Relaxed structures: InGa3O6

The Ga and In atoms of InGa3O6 were arranged in different patterns on the sites that they share. All patterns used one cell of 20 atoms with 8 of these sites, and the atoms and the lattice relaxed.

InGa3O6 (R-3), R-3 order with 50% unlike pairs, relaxed in PBE:
{"group": "R-3", "cell": {"a": 5.187, "c": 27.866}, "sites": [["Ga", "6c", 0, 0, 0.1779], ["Ga", "6c", 0, 0, 0.3244], ["Ga", "6c", 0, 0, 0.4301], ["In", "6c", 0, 0, 0.0701], ["O", "18f", 0.0015, 0.3122, 0.1268], ["O", "18f", 0.027, 0.7222, 0.3745]]}

InGa3O6 (R32), relaxed in PBE:
{"group": "R32", "cell": {"a": 5.189, "c": 27.813}, "sites": [["Ga", "6c", 0, 0, 0.0509], ["Ga", "6c", 0, 0, 0.197], ["Ga", "6c", 0, 0, 0.3028], ["In", "6c", 0, 0, 0.4436], ["O", "9d", 0, 0.6939, 0], ["O", "9e", 0, 0.6808, 0.5], ["O", "18f", 0.0275, 0.3039, 0.7481]]}

InGa3O6 (R-3), R-3 order with 12% unlike pairs, relaxed in PBE:
{"group": "R-3", "cell": {"a": 5.18, "c": 27.939}, "sites": [["Ga", "6c", 0, 0, 0.0766], ["Ga", "6c", 0, 0, 0.1782], ["Ga", "6c", 0, 0, 0.4292], ["In", "6c", 0, 0, 0.3183], ["O", "18f", 0.0015, 0.6956, 0.8736], ["O", "18f", 0.0239, 0.3835, 0.2876]]}
